Relaxed structures from a DFT study of interstitial Pd in HfO2 (P21/c)

They can include metastable forms and reference structures, such as a clean host or a free molecule. Learned potentials proposed many of the starting structures, and made any amorphous part.

A periodic cell (Hf48O96Pd, charge +1, atomic moments summing to 1 μB), relaxed in r2SCAN:
145
Lattice="-4.249 10.3634 -5.2171 -4.249 -10.3634 -5.2171 -6.8419 0 10.4537" pbc="T T T"
Hf -7.815 0.197 -8.764
O -8.748 -1.328 -7.663
O -6.858 -4.297 -7.026
O -6.911 0.849 -6.985
Hf -10.32 -0.217 -6.687
Hf -8.033 -2.809 -6.283
Hf -8.041 2.402 -6.286
O -6.327 -1.714 -6
O -6.311 3.465 -6.027
O -4.526 -9.103 -5.296
O -4.489 -3.914 -5.341
O -9.597 1.258 -5.324
O -4.492 1.259 -5.341
O -4.495 6.431 -5.329
O -9.128 -1.257 -5.101
O -7.294 -3.456 -4.401
O -7.276 1.746 -4.41
O -7.317 6.895 -4.41
Hf -5.6 -7.534 -4.133
Hf -10.682 -2.403 -4.141
Hf -5.563 -2.379 -4.131
Hf -5.556 2.822 -4.129
Hf -5.621 7.972 -4.122
Hf -8.472 -4.965 -3.685
Hf -3.35 -4.953 -3.693
Hf -8.405 0.219 -3.738
Hf -3.351 0.216 -3.688
Hf -8.476 5.392 -3.68
Hf -3.352 5.407 -3.699
O -6.754 -6.038 -3.41
O -11.817 -0.853 -3.438
O -6.714 -0.857 -3.424
O -6.747 4.317 -3.411
O -9.978 1.327 -2.762
O -5.014 -8.993 -2.673
O -10.043 -3.854 -2.708
O -4.925 -3.849 -2.723
O -4.915 1.341 -2.724
O -4.919 6.524 -2.719
O -4.433 -6.509 -2.497
O -9.462 -1.372 -2.536
O -4.429 -1.337 -2.491
O -9.558 3.839 -2.486
O -4.432 3.858 -2.493
O -12.734 0.975 -1.869
O -7.722 -4.326 -1.795
O -2.615 -4.311 -1.801
O -7.716 0.858 -1.806
O -2.611 0.874 -1.796
O -7.73 6.048 -1.794
Hf -10.912 -0.201 -1.667
Hf -6.004 -5.399 -1.52
Hf -5.998 -0.218 -1.516
Hf -6.002 4.972 -1.525
Hf -8.876 -2.829 -1.072
Hf -3.8 -2.813 -1.085
Hf -8.857 2.391 -1.084
Hf -3.792 2.378 -1.083
Hf -8.92 7.543 -1.076
O -12.21 -1.819 -0.895
O -7.184 -6.906 -0.802
O -7.168 -1.733 -0.805
O -2.095 -1.726 -0.804
O -7.162 3.47 -0.794
O -2.076 3.471 -0.805
O -7.2 8.619 -0.797
O -10.46 -3.94 -0.095
O -5.367 -3.932 -0.109
O -10.392 1.279 -0.148
O -5.356 1.258 -0.112
O -10.48 6.439 -0.1
O -5.357 6.44 -0.109
Pd -12.756 0.025 0.04
O -9.989 -6.447 0.137
O -4.87 -6.439 0.12
O -9.948 -1.261 0.089
O -4.873 -1.256 0.125
O -9.981 3.936 0.126
O -4.862 3.934 0.122
O -8.149 -8.65 0.799
O -13.255 -3.461 0.8
O -8.151 -3.471 0.817
O -8.133 1.727 0.816
O -3.06 1.734 0.817
O -8.163 6.899 0.82
O -13.371 1.847 0.944
Hf -6.443 -7.554 1.077
Hf -11.513 -2.429 1.09
Hf -6.436 -2.377 1.096
Hf -11.54 2.839 1.117
Hf -6.428 2.815 1.098
Hf -9.32 -4.976 1.539
Hf -9.321 0.222 1.513
Hf -4.231 0.22 1.529
Hf -9.331 5.397 1.535
O -7.618 -6.065 1.822
O -7.616 -0.872 1.808
O -2.512 -0.856 1.817
O -7.614 4.314 1.815
O -12.707 4.35 1.815
O -12.836 -0.98 1.912
O -10.893 -3.853 2.503
O -5.796 -3.856 2.506
O -10.926 1.319 2.479
O -5.799 1.339 2.505
O -10.899 6.529 2.514
O -10.424 -6.51 2.747
O -10.439 -1.334 2.712
O -5.313 -1.34 2.737
O -10.419 3.839 2.737
O -5.303 3.85 2.737
O -10.393 9.049 2.77
O -8.593 -4.317 3.432
O -8.603 0.864 3.416
O -3.514 0.858 3.436
O -8.607 6.025 3.433
Hf -11.998 -5.386 3.71
Hf -6.875 -5.405 3.712
Hf -11.988 -0.219 3.725
Hf -6.877 -0.214 3.701
Hf -11.988 4.971 3.716
Hf -6.878 4.956 3.706
Hf -9.759 -2.8 4.144
Hf -9.763 2.369 4.145
Hf -4.665 2.38 4.145
Hf -9.779 7.533 4.137
Hf -9.805 -7.932 4.16
O -8.062 -6.903 4.45
O -8.047 -1.716 4.427
O -8.044 3.447 4.428
O -6.225 1.25 5.126
O -10.86 -6.42 5.343
O -10.845 -1.248 5.342
O -10.838 3.927 5.35
O -5.735 -1.257 5.354
O -10.927 9.082 5.394
O -9.027 -3.442 6.039
O -9.023 1.717 6.039
Hf -7.307 -2.367 6.322
Hf -7.311 2.801 6.322
Hf -5.083 0.219 6.745
O -8.476 4.317 7.035
O -8.467 -0.863 7.05
O -6.63 1.336 7.755
Hf -7.749 -0.221 8.952

A periodic cell (Hf24O48Pd, charge +2), relaxed in r2SCAN:
73
Lattice="5.9776 -5.1817 -5.2301 5.9776 5.1817 -5.2301 3.3847 0 10.4407" pbc="T T T"
O 8.58 0.907 -7.011
Hf 10.469 -0.187 -6.915
Hf 7.252 -2.826 -6.325
Hf 7.236 2.457 -6.322
O 9.066 -1.718 -6.088
O 10.932 1.279 -5.39
O 11.371 -1.254 -5.166
Pd 8.541 0.007 -5.227
O 6.142 -1.27 -5.067
O 6.234 3.93 -5.148
O 8.081 -3.429 -4.444
O 8.01 1.729 -4.364
Hf 9.842 -2.451 -4.137
Hf 12.011 0.226 -3.73
Hf 6.609 0.193 -3.544
O 8.498 -0.898 -3.446
O 5.373 -3.845 -2.782
O 10.39 1.321 -2.762
O 5.199 1.374 -2.661
O 5.9 3.811 -2.57
O 10.866 -1.334 -2.543
O 5.726 -1.332 -2.448
O 7.617 -4.337 -1.82
O 7.566 0.828 -1.79
O 2.459 0.869 -1.777
O 12.699 0.861 -1.824
Hf 14.423 -0.196 -1.558
Hf 4.148 -0.216 -1.469
Hf 9.348 -0.185 -1.525
Hf 6.501 -2.79 -1.086
Hf 6.469 2.374 -1.056
O 3.018 -1.743 -0.782
O 8.203 -1.719 -0.84
O 8.191 3.431 -0.825
O 9.966 1.248 -0.121
O 4.865 1.261 -0.08
O 5.362 -1.242 0.126
O 10.496 -1.241 0.103
O 7.205 -3.429 0.807
O 7.184 1.737 0.826
O 12.261 1.72 0.82
Hf 8.921 -2.369 1.077
Hf 3.848 -2.349 1.097
Hf 8.912 2.809 1.083
Hf 0.975 0.223 1.469
Hf 6.04 0.204 1.539
Hf 11.113 0.19 1.508
O 2.665 -0.859 1.778
O 7.765 -0.852 1.803
O 12.893 -0.827 1.778
O 7.735 4.331 1.776
O 9.542 -3.828 2.484
O 4.454 1.321 2.507
O 9.597 1.34 2.524
O 4.943 -1.347 2.728
O 10.071 -1.315 2.747
O 10.03 3.867 2.706
O 6.75 0.86 3.435
Hf 3.367 -0.22 3.709
Hf 8.45 -0.219 3.712
Hf 5.564 -2.807 4.134
Hf 5.572 2.378 4.13
O 7.277 -1.744 4.406
O 7.298 3.456 4.389
O 9.123 -3.931 5.085
O 4.006 1.26 5.103
O 9.093 1.263 5.144
O 4.501 -1.254 5.339
O 6.298 1.753 6.034
Hf 7.982 -2.386 6.297
Hf 8.016 2.814 6.269
Hf 5.139 0.228 6.733
O 6.862 -0.843 7.036

A periodic cell (Hf24O48Pd, charge +4), relaxed in HSE06:
73
Lattice="5.9776 -5.1817 -5.2301 5.9776 5.1817 -5.2301 3.3847 0 10.4407" pbc="T T T"
O 8.544 0.971 -7.16
Hf 10.266 -0.151 -7.065
Hf 7.328 2.386 -6.386
Hf 7.293 -2.765 -6.302
O 8.972 -1.36 -5.866
O 10.73 1.333 -5.522
O 6.224 -1.256 -5.084
O 6.269 3.91 -5.106
O 11.166 -1.097 -4.962
O 8.134 -3.504 -4.482
Pd 9.557 0.093 -4.548
O 8.191 1.483 -4.462
Hf 9.853 -2.606 -4.056
Hf 6.713 0.168 -3.646
Hf 12.218 0.184 -3.609
O 8.513 -1.011 -3.36
O 10.291 1.136 -3.031
O 5.393 -3.849 -2.8
O 5.297 1.32 -2.72
O 5.783 -1.333 -2.474
O 5.823 3.812 -2.509
O 10.865 -1.407 -2.448
O 7.661 0.872 -1.862
O 7.674 -4.276 -1.844
O 12.71 0.873 -1.784
O 2.568 1.017 -1.832
Hf 4.187 -0.186 -1.512
Hf 14.522 -0.228 -1.471
Hf 9.372 -0.275 -1.438
Hf 6.503 -2.801 -1.111
Hf 6.531 2.318 -1.124
O 8.152 -1.707 -0.782
O 2.98 -1.625 -0.713
O 8.118 3.518 -0.739
O 10.029 1.269 -0.191
O 4.907 1.326 -0.12
O 10.466 -1.273 0.134
O 5.371 -1.215 0.11
O 7.168 -3.469 0.774
O 7.219 1.708 0.772
O 12.338 1.716 0.8
Hf 8.947 -2.404 1.107
Hf 3.849 -2.226 1.074
Hf 8.953 2.79 1.078
Hf 0.963 0.21 1.496
Hf 6.125 0.187 1.539
Hf 11.106 0.224 1.48
O 12.819 -0.916 1.73
O 7.768 -0.918 1.84
O 2.604 -0.927 1.878
O 7.808 4.263 1.876
O 9.562 -3.849 2.52
O 4.503 1.212 2.526
O 9.567 1.327 2.468
O 4.936 -1.44 2.731
O 10.084 -1.32 2.731
O 10.084 3.855 2.731
O 6.817 0.871 3.396
Hf 3.378 -0.232 3.746
Hf 8.524 -0.199 3.7
Hf 5.678 -2.733 4.223
Hf 5.629 2.341 4.16
O 7.328 3.459 4.416
O 7.333 -1.677 4.462
O 9.178 -3.904 5.093
O 4.023 1.253 5.132
O 9.204 1.277 5.121
O 4.519 -1.26 5.349
O 6.374 1.677 5.997
Hf 8.044 -2.362 6.325
Hf 8.064 2.773 6.261
Hf 5.165 0.236 6.762
O 6.86 -0.882 7.087

A periodic cell (Hf24O48Pd, charge +3, net moment 1 μB), relaxed in HSE06:
73
Lattice="5.9776 -5.1817 -5.2301 5.9776 5.1817 -5.2301 3.3847 0 10.4407" pbc="T T T"
O 8.42 0.85 -7.005
Hf 10.205 -0.17 -6.744
Hf 7.334 -2.789 -6.304
Hf 7.317 2.394 -6.255
O 9.024 -1.719 -6.087
O 10.851 1.262 -5.336
O 6.231 3.921 -5.16
O 6.195 -1.269 -5.1
O 11.314 -1.232 -5.136
O 7.99 -3.429 -4.432
O 8.037 1.739 -4.394
Hf 9.75 -2.375 -4.16
Hf 4.689 -2.348 -4.101
Hf 4.717 2.72 -4.123
Hf 9.759 2.825 -4.141
Hf 6.892 0.2 -3.685
Hf 11.953 0.194 -3.722
O 8.613 -0.851 -3.428
O 5.263 -3.848 -2.726
O 5.304 1.323 -2.714
O 10.449 1.354 -2.705
O 5.8 -1.337 -2.494
O 10.922 -1.313 -2.519
O 5.73 3.85 -2.531
O 7.57 -4.302 -1.805
O 2.481 0.853 -1.815
O 7.602 0.865 -1.795
O 12.782 0.877 -1.767
Hf 4.215 -0.21 -1.509
Hf 9.323 -0.172 -1.546
Hf 6.436 -2.777 -1.078
Hf 6.425 2.384 -1.096
O 3.06 -1.734 -0.803
O 8.212 -1.728 -0.799
O 8.143 3.471 -0.839
O 4.847 1.271 -0.12
O 9.939 1.292 -0.07
Pd 12.743 -0.008 -0.017
O 5.36 -1.244 0.11
O 10.572 -1.162 0.09
O 12.238 1.69 0.841
O 7.138 1.77 0.807
O 7.155 -3.426 0.862
Hf 8.861 2.821 1.023
Hf 8.845 -2.374 1.072
Hf 0.884 0.206 1.534
Hf 5.992 0.233 1.498
O 12.75 -0.865 1.748
Hf 10.828 0.244 1.734
O 2.599 -0.842 1.794
O 7.732 -0.82 1.804
O 7.763 4.371 1.768
O 9.603 -3.833 2.45
O 4.408 1.358 2.485
O 9.416 1.402 2.584
O 10.142 3.813 2.63
O 4.901 -1.301 2.704
O 9.963 -1.325 2.755
O 6.692 0.873 3.43
Hf 8.731 4.975 3.487
Hf 3.313 -0.175 3.678
Hf 8.367 -0.219 3.754
Hf 5.478 -2.698 4.119
Hf 5.515 2.364 4.089
O 7.242 -1.747 4.445
O 7.328 3.497 4.354
O 9.038 -3.971 5.098
O 4.006 1.301 5.095
O 9.102 1.251 5.148
O 4.487 -1.222 5.288
O 6.348 1.761 5.984
Hf 5.221 0.242 6.684
O 6.892 -0.861 7.005

A periodic cell (Hf24O48Pd, charge +2), relaxed in HSE06:
73
Lattice="5.9776 -5.1817 -5.2301 5.9776 5.1817 -5.2301 3.3847 0 10.4407" pbc="T T T"
O 8.426 0.862 -7.018
Hf 10.113 -0.222 -6.703
Hf 7.23 -2.74 -6.324
Hf 7.249 2.358 -6.335
O 8.988 -1.754 -6.019
O 10.836 1.253 -5.316
O 6.225 -1.262 -5.159
O 11.326 -1.255 -5.11
O 6.137 3.908 -5.078
O 8.073 1.745 -4.458
O 8.004 -3.481 -4.382
Hf 9.829 2.733 -4.15
Hf 9.81 -2.367 -4.141
Hf 6.946 0.216 -3.772
Hf 12.009 0.194 -3.698
Hf 6.599 -4.993 -3.55
O 8.633 -0.872 -3.457
O 5.368 1.332 -2.79
O 5.188 -3.81 -2.662
O 10.423 1.318 -2.734
O 5.895 -1.376 -2.581
O 10.908 -1.355 -2.513
O 5.714 3.844 -2.455
O 7.558 -4.355 -1.804
O 7.612 0.842 -1.834
O 2.592 0.887 -1.774
O 12.718 0.854 -1.804
Hf 4.484 -0.194 -1.695
Hf 9.337 -0.225 -1.53
Hf 14.422 -0.223 -1.527
Hf 6.46 -2.814 -1.064
Hf 6.492 2.385 -1.093
O 3.079 -1.71 -0.866
O 8.18 -1.753 -0.827
O 8.192 3.462 -0.844
O 4.947 1.265 -0.167
O 9.977 1.254 -0.135
Pd 2.551 -0.005 -0.008
O 5.383 -1.263 0.056
O 10.467 -1.262 0.1
O 7.177 -3.456 0.814
O 7.198 1.742 0.797
O 12.263 1.75 0.795
Hf 8.904 -2.381 1.077
Hf 8.914 2.806 1.07
Hf 6.022 0.215 1.492
Hf 11.107 0.22 1.496
O 2.512 -0.896 1.759
O 7.726 -0.861 1.772
O 12.835 -0.845 1.797
O 7.754 4.32 1.799
O 9.59 -3.847 2.519
O 4.41 1.314 2.461
O 9.536 1.348 2.48
O 4.877 -1.342 2.678
O 10.023 -1.324 2.699
O 10.058 3.861 2.735
O 6.712 0.853 3.399
Hf 3.36 -0.191 3.687
Hf 8.437 -0.201 3.665
Hf 5.563 -2.807 4.121
Hf 5.556 2.369 4.127
O 7.292 -1.735 4.38
O 7.27 3.432 4.398
O 9.082 -3.928 5.143
O 3.983 1.238 5.103
O 9.118 1.247 5.078
O 4.507 -1.245 5.322
O 6.272 1.717 6.043
Hf 8.006 -2.375 6.26
Hf 7.975 2.79 6.288
Hf 5.13 0.183 6.739
O 6.911 -0.829 6.997

A periodic cell (Hf24O48Pd, charge +1, net moment 1 μB), relaxed in HSE06:
73
Lattice="5.9776 -5.1817 -5.2301 5.9776 5.1817 -5.2301 3.3847 0 10.4407" pbc="T T T"
O 8.609 0.954 -7.085
Hf 10.425 -0.221 -6.924
Hf 7.316 -2.809 -6.318
Hf 7.286 2.416 -6.299
O 9.114 -1.757 -6.098
O 10.941 1.254 -5.381
O 11.401 -1.271 -5.159
O 6.175 -1.282 -5.067
Pd 8.685 0.109 -5.114
O 6.242 3.938 -5.149
O 8.098 -3.443 -4.447
O 7.934 1.87 -4.258
Hf 9.84 -2.42 -4.144
Hf 9.798 2.826 -4.106
Hf 12.019 0.209 -3.723
Hf 6.686 0.169 -3.551
O 8.504 -0.986 -3.32
O 5.387 -3.863 -2.779
O 5.235 1.348 -2.663
O 10.409 1.314 -2.747
O 5.908 3.802 -2.569
O 10.909 -1.335 -2.529
O 5.747 -1.351 -2.443
O 7.636 -4.328 -1.812
O 2.485 0.844 -1.779
O 7.59 0.808 -1.759
O 12.729 0.857 -1.827
Hf 14.456 -0.203 -1.55
Hf 4.186 -0.227 -1.466
Hf 9.358 -0.226 -1.508
Hf 6.502 -2.803 -1.066
Hf 6.486 2.359 -1.061
O 3.048 -1.749 -0.762
O 8.2 -1.726 -0.773
O 8.209 3.428 -0.824
O 4.893 1.245 -0.075
O 9.992 1.243 -0.105
O 5.373 -1.259 0.142
O 10.51 -1.256 0.112
O 7.222 -3.454 0.82
O 7.205 1.724 0.827
O 12.304 1.696 0.776
Hf 8.936 -2.378 1.099
Hf 8.931 2.797 1.09
Hf 0.983 0.222 1.474
Hf 6.05 0.199 1.543
Hf 11.138 0.208 1.524
O 7.77 -0.87 1.823
O 12.902 -0.86 1.762
O 2.704 -0.807 1.791
O 7.76 4.32 1.783
O 9.578 -3.841 2.493
O 4.478 1.332 2.511
O 9.597 1.329 2.525
O 4.949 -1.348 2.737
O 10.086 -1.319 2.748
O 10.055 3.842 2.72
O 6.77 0.855 3.435
Hf 3.383 -0.212 3.719
Hf 8.479 -0.227 3.717
Hf 5.582 -2.821 4.133
Hf 5.599 2.373 4.136
O 7.293 -1.74 4.412
O 7.327 3.444 4.391
O 9.152 -3.926 5.086
O 9.117 1.243 5.139
O 4.032 1.256 5.114
O 4.517 -1.263 5.348
O 6.332 1.728 6.033
Hf 8.015 -2.397 6.297
Hf 8.061 2.787 6.268
Hf 5.166 0.211 6.744
O 6.877 -0.873 7.047

A periodic cell (Hf24O48Pd), relaxed in HSE06:
73
Lattice="5.9776 -5.1817 -5.2301 5.9776 5.1817 -5.2301 3.3847 0 10.4407" pbc="T T T"
O 8.52 0.869 -7.043
Hf 10.269 -0.268 -6.85
Hf 7.329 -2.823 -6.33
Hf 7.31 2.381 -6.304
O 9.117 -1.846 -6.154
O 10.923 1.233 -5.381
O 11.464 -1.323 -5.173
O 6.221 3.955 -5.156
O 6.223 -1.275 -5.102
O 8.091 -3.498 -4.487
Pd 9.182 0.285 -4.531
O 7.84 1.982 -4.275
Hf 9.815 -2.403 -4.194
Hf 12.005 0.197 -3.711
Hf 6.762 0.177 -3.635
O 8.415 -1.165 -3.264
O 5.337 -3.857 -2.755
O 5.269 1.328 -2.702
O 10.481 1.416 -2.691
O 5.85 3.819 -2.562
O 5.754 -1.341 -2.467
O 10.911 -1.315 -2.511
O 7.635 -4.29 -1.824
O 2.481 0.808 -1.806
O 7.636 0.824 -1.822
O 12.75 0.856 -1.819
Hf 14.464 -0.213 -1.554
Hf 9.346 -0.253 -1.513
Hf 4.206 -0.224 -1.499
Hf 6.474 -2.807 -1.073
Hf 6.484 2.365 -1.105
O 3.071 -1.758 -0.787
O 8.218 3.434 -0.85
O 8.159 -1.7 -0.736
O 4.908 1.229 -0.107
O 9.997 1.231 -0.111
O 5.364 -1.263 0.144
O 10.488 -1.267 0.106
O 7.213 -3.475 0.807
O 7.226 1.7 0.783
O 12.301 1.716 0.791
Hf 8.918 -2.383 1.102
Hf 3.786 -2.287 1.141
Hf 8.928 2.792 1.074
Hf 0.917 0.233 1.496
Hf 6.042 0.217 1.531
Hf 11.131 0.212 1.519
O 12.873 -0.866 1.744
O 7.744 -0.884 1.824
O 2.675 -0.768 1.799
O 7.751 4.301 1.785
O 9.575 -3.858 2.487
O 9.571 1.324 2.499
O 4.482 1.361 2.497
O 4.94 -1.289 2.745
O 10.065 -1.337 2.721
O 10.06 3.826 2.713
O 6.776 0.87 3.417
Hf 3.374 -0.186 3.713
Hf 8.485 -0.229 3.697
Hf 5.59 -2.806 4.137
Hf 5.601 2.375 4.131
O 7.309 -1.733 4.408
O 7.321 3.442 4.39
O 9.13 -3.919 5.091
O 9.113 1.232 5.105
O 4.027 1.261 5.108
O 4.513 -1.263 5.34
O 6.333 1.723 6.026
Hf 8.036 -2.396 6.294
Hf 8.07 2.794 6.272
Hf 5.168 0.202 6.737
O 6.883 -0.873 7.019

A periodic cell (Hf24O48Pd, charge -1, net moment 1 μB), relaxed in HSE06:
73
Lattice="5.9776 -5.1817 -5.2301 5.9776 5.1817 -5.2301 3.3847 0 10.4407" pbc="T T T"
O 8.431 0.854 -7.015
Hf 10.183 -0.208 -6.754
Hf 7.316 -2.838 -6.34
Hf 7.292 2.409 -6.338
O 9.026 -1.757 -6.048
O 10.811 1.25 -5.318
O 6.176 -1.164 -5.176
O 11.402 -1.247 -5.172
O 6.195 3.975 -5.136
O 7.995 1.824 -4.433
Hf 9.909 -2.43 -4.249
Hf 9.76 2.831 -4.135
Hf 6.885 0.293 -3.753
Hf 6.87 -4.919 -3.665
Hf 11.979 0.231 -3.722
O 8.85 -0.574 -3.613
Pd 7.565 -2.254 -3.372
O 5.315 1.36 -2.779
O 5.145 -3.909 -2.691
O 10.446 1.377 -2.716
O 10.939 -1.354 -2.537
O 5.613 -1.289 -2.456
O 5.771 3.843 -2.526
O 2.516 0.953 -1.977
O 7.617 0.842 -1.848
O 12.73 0.87 -1.832
O 7.545 -4.446 -1.696
Hf 9.36 -0.203 -1.575
Hf 14.45 -0.198 -1.561
Hf 4.15 -0.181 -1.537
Hf 6.479 2.385 -1.151
Hf 6.4 -2.808 -1.085
O 3.017 -1.683 -0.8
O 8.142 -1.677 -0.797
O 8.208 3.397 -0.83
O 4.959 1.267 -0.18
O 9.987 1.241 -0.143
O 10.482 -1.258 0.073
O 5.329 -1.249 0.128
O 2.345 1.323 0.512
O 7.173 -3.44 0.805
O 7.189 1.724 0.785
O 12.297 1.713 0.787
Hf 8.908 -2.368 1.052
Hf 8.897 2.804 1.067
Hf 6.034 0.196 1.503
Hf 11.118 0.212 1.502
O 7.738 -0.875 1.795
O 12.806 -0.889 1.795
O 7.731 4.323 1.769
O 2.589 -0.916 1.867
O 9.538 -3.85 2.459
O 4.468 1.31 2.456
O 9.546 1.337 2.461
O 4.947 -1.323 2.719
O 10.044 -1.349 2.685
O 10.034 3.862 2.694
O 6.764 0.873 3.39
Hf 3.35 -0.23 3.686
Hf 8.477 -0.208 3.671
Hf 5.591 -2.797 4.132
Hf 5.588 2.374 4.098
O 7.294 -1.718 4.401
O 7.29 3.48 4.38
O 9.125 -3.889 5.074
O 4.001 1.271 5.068
O 9.114 1.308 5.062
O 4.485 -1.26 5.309
O 6.332 1.721 5.954
Hf 8.058 -2.378 6.312
Hf 8.035 2.838 6.275
Hf 5.142 0.23 6.678
O 6.81 -0.88 6.992

A periodic cell (Hf24O48Pd, charge -2), relaxed in HSE06:
73
Lattice="5.9776 -5.1817 -5.2301 5.9776 5.1817 -5.2301 3.3847 0 10.4407" pbc="T T T"
O 8.424 0.84 -7.006
Hf 10.196 -0.211 -6.753
Hf 7.289 2.412 -6.34
Hf 7.33 -2.843 -6.231
O 9.022 -1.75 -6.022
O 10.809 1.244 -5.313
O 11.385 -1.257 -5.165
O 6.124 -1.098 -5.186
O 6.199 3.986 -5.145
O 7.987 1.829 -4.433
Hf 9.853 -2.487 -4.243
Hf 4.701 -2.368 -4.101
Hf 9.766 2.826 -4.123
Hf 6.956 -4.846 -3.692
Hf 11.969 0.22 -3.724
Hf 6.867 0.318 -3.746
O 8.852 -0.536 -3.599
Pd 7.52 -2.184 -3.4
O 5.315 1.388 -2.78
O 5.135 -3.899 -2.668
O 10.449 1.38 -2.707
O 10.926 -1.363 -2.54
O 5.774 3.863 -2.528
O 5.597 -1.249 -2.404
O 2.529 1.062 -2.083
O 7.619 0.862 -1.843
O 12.723 0.861 -1.834
O 7.547 -4.47 -1.671
Hf 9.354 -0.201 -1.577
Hf 14.46 -0.189 -1.567
Hf 4.062 -0.134 -1.487
Hf 6.479 2.407 -1.152
Hf 6.394 -2.819 -1.109
O 3.02 -1.711 -0.802
O 8.135 -1.684 -0.817
O 8.214 3.393 -0.809
O 5.009 1.274 -0.181
O 9.992 1.239 -0.134
O 10.475 -1.263 0.078
O 5.319 -1.259 0.152
O 2.523 1.012 0.297
O 7.162 -3.442 0.8
O 7.207 1.717 0.794
O 12.305 1.709 0.803
Hf 8.904 -2.378 1.06
Hf 8.902 2.803 1.074
Hf 6.037 0.191 1.493
Hf 11.117 0.204 1.512
O 7.735 -0.883 1.788
O 12.797 -0.899 1.805
O 7.721 4.316 1.763
O 2.591 -0.959 1.913
O 9.509 -3.87 2.444
O 4.46 1.286 2.456
O 9.548 1.335 2.466
O 10.036 -1.361 2.697
O 4.961 -1.329 2.734
O 10.038 3.863 2.69
O 6.762 0.879 3.373
Hf 3.357 -0.244 3.698
Hf 8.472 -0.205 3.663
Hf 5.604 -2.802 4.146
Hf 5.591 2.378 4.087
O 7.287 -1.714 4.409
O 7.282 3.497 4.373
O 9.088 -3.901 5.068
O 4.005 1.277 5.064
O 9.106 1.337 5.054
O 4.486 -1.261 5.31
O 6.358 1.713 5.906
Hf 8.049 2.861 6.267
Hf 5.148 0.254 6.663
O 6.796 -0.879 7.017

A periodic cell (Hf24O48Pd, charge +4), relaxed in DD-RSH-CAM:
73
Lattice="5.9776 -5.1817 -5.2301 5.9776 5.1817 -5.2301 3.3847 0 10.4407" pbc="T T T"
O 8.547 0.985 -7.179
Hf 10.259 -0.146 -7.07
Hf 7.332 2.391 -6.387
Hf 7.297 -2.763 -6.304
O 8.969 -1.335 -5.861
O 10.727 1.329 -5.529
O 6.213 -1.258 -5.083
O 6.256 3.913 -5.102
O 11.151 -1.096 -4.936
O 8.141 -3.505 -4.495
Pd 9.561 0.094 -4.543
O 8.199 1.47 -4.475
Hf 9.853 -2.606 -4.052
Hf 6.724 0.164 -3.652
Hf 12.22 0.181 -3.606
O 8.525 -1.005 -3.36
O 10.298 1.126 -3.045
O 5.401 -3.852 -2.803
O 5.312 1.313 -2.724
O 5.779 -1.33 -2.474
O 5.812 3.815 -2.503
O 10.855 -1.413 -2.432
O 7.682 -4.262 -1.861
O 7.668 0.877 -1.876
O 12.716 0.889 -1.797
O 2.572 1.022 -1.841
Hf 4.184 -0.181 -1.511
Hf 14.52 -0.225 -1.468
Hf 9.369 -0.273 -1.439
Hf 6.504 -2.799 -1.113
Hf 6.54 2.316 -1.13
O 8.145 -1.698 -0.772
O 2.976 -1.617 -0.7
O 8.111 3.529 -0.727
O 10.04 1.269 -0.194
O 4.916 1.335 -0.121
O 10.449 -1.276 0.141
O 5.36 -1.217 0.113
O 7.172 -3.485 0.756
O 7.231 1.686 0.752
O 12.347 1.706 0.785
Hf 8.939 -2.41 1.108
Hf 3.843 -2.23 1.075
Hf 8.945 2.788 1.078
Hf 0.969 0.21 1.493
Hf 6.128 0.182 1.538
Hf 11.108 0.221 1.478
O 12.81 -0.926 1.741
O 2.598 -0.934 1.887
O 7.759 -0.933 1.856
O 7.801 4.25 1.893
O 9.572 -3.851 2.517
O 4.512 1.209 2.522
O 9.576 1.326 2.464
O 4.923 -1.441 2.735
O 10.072 -1.318 2.736
O 10.074 3.855 2.736
O 6.824 0.884 3.38
Hf 3.372 -0.231 3.744
Hf 8.518 -0.196 3.699
Hf 5.681 -2.725 4.227
Hf 5.633 2.342 4.163
O 7.322 3.47 4.434
O 7.324 -1.66 4.483
O 9.192 -3.9 5.09
O 4.034 1.252 5.129
O 9.215 1.279 5.119
O 4.507 -1.263 5.355
O 6.383 1.662 5.986
Hf 8.042 -2.363 6.327
Hf 8.062 2.77 6.264
Hf 5.168 0.233 6.765
O 6.854 -0.893 7.104
